Orthorhombic TiNiGeV from first principles

TiNiGeV was modelled from TiNiGeSi (Pmn21; itself made from NiSi by substitution) by replacing Si by V.

VASP relaxed the cell in r2SCAN, with PBE PAW potentials (Ti_sv, V_sv, Ni, Ge_d), a 500 eV cutoff, Gaussian smearing of 0.1 eV. That geometry also served for LDA (GPAW). A copy was also relaxed with PBEsol (VASP) and the machine-learned potential PET-OMat-S.

Computing times, on virtual CPUs of a shared Intel Xeon server
Method | k-points | One run
r2SCAN (VASP) | 10×7×8 | not given
r2SCAN (GPAW) | 10×7×8 | 4.3 min on 8 CPUs
PBEsol (VASP) | 10×7×8 | not given
LDA (GPAW) | 10×7×8 | 3.6 min on 4 CPUs
MS2 (GPAW) | 10×7×8 | 4.7 min on 8 CPUs
PET-OMat-S | n/a | under 1 s on 1 CPU
One run is the wall time to compute the 8-atom cell from scratch, at fixed geometry with those k-points, plus any analysis of its bands, orbitals and charges, which differs between methods.

The properties listed below are for a state with no moment on Ni. The density of states is a broadened average over interpolated bands, and can be 20% or more from the value at the Fermi level itself.

The crystal is orthorhombic (Pmn21). Its primitive cell in POSCAR format:
TiNiGeV
1.0
4.1489 0 0
0 5.1533 0
0 0 5.1167
V Ti Ni Ge
2 2 2 2
Direct
0.5 0.629 0.6344
0 0.371 0.1344
0.5 0.1001 0.3662
0 0.8999 0.8662
0 0.379 0.6323
0.5 0.621 0.1323
0 0.7979 0.3672
0.5 0.2021 0.8672

Method | Formation energy (eV/atom) | Volume per atom (Å³) | Bulk modulus (GPa) | Density of states at E_F (states/eV per atom)
r2SCAN | −0.343 | 13.67 | n/a | 0.92
PBEsol | −0.375 | 13.36 | n/a | 1.04
PET-OMat-S | −0.319 | 13.93 | 146 | n/a
LDA | n/a | n/a | n/a | 1.02

It has no band gap in r2SCAN, and the states at the Fermi level are mainly V d, Ni d and Ti d.

At 0 K, PET-OMat-S finds it unstable, with imaginary vibration in a supercell of 64 atoms (down to 41i cm⁻¹).